Relaxed structures: Zn3STe2

In Zn3STe2, every Zn atom was replaced by Cd or Hg. Each began in the structure of Zn3STe2, and the atoms and the lattice relaxed within its symmetry.

Zn3STe2 (P3m1), relaxed in r2SCAN:
{"group": "P3m1", "cell": {"a": 4.165, "c": 10.18}, "sites": [["S", "1a", 0, 0, 0.0842], ["Te", "1b", "1/3", "2/3", 0.7586], ["Te", "1c", "2/3", "1/3", 0.4052], ["Zn", "1a", 0, 0, 0.8555], ["Zn", "1b", "1/3", "2/3", 0.5008], ["Zn", "1c", "2/3", "1/3", 0.1457]]}

Cd3STe2 (P3m1), relaxed in r2SCAN:
{"group": "P3m1", "cell": {"a": 4.476, "c": 10.987}, "sites": [["Cd", "1a", 0, 0, 0.8552], ["Cd", "1b", "1/3", "2/3", 0.501], ["Cd", "1c", "2/3", "1/3", 0.1457], ["S", "1a", 0, 0, 0.0866], ["Te", "1b", "1/3", "2/3", 0.7577], ["Te", "1c", "2/3", "1/3", 0.4038]]}

Hg3STe2 (P3m1), relaxed in r2SCAN:
{"group": "P3m1", "cell": {"a": 4.502, "c": 11.026}, "sites": [["Hg", "1a", 0, 0, 0.8538], ["Hg", "1b", "1/3", "2/3", 0.502], ["Hg", "1c", "2/3", "1/3", 0.1472], ["S", "1a", 0, 0, 0.0854], ["Te", "1b", "1/3", "2/3", 0.7568], ["Te", "1c", "2/3", "1/3", 0.4048]]}
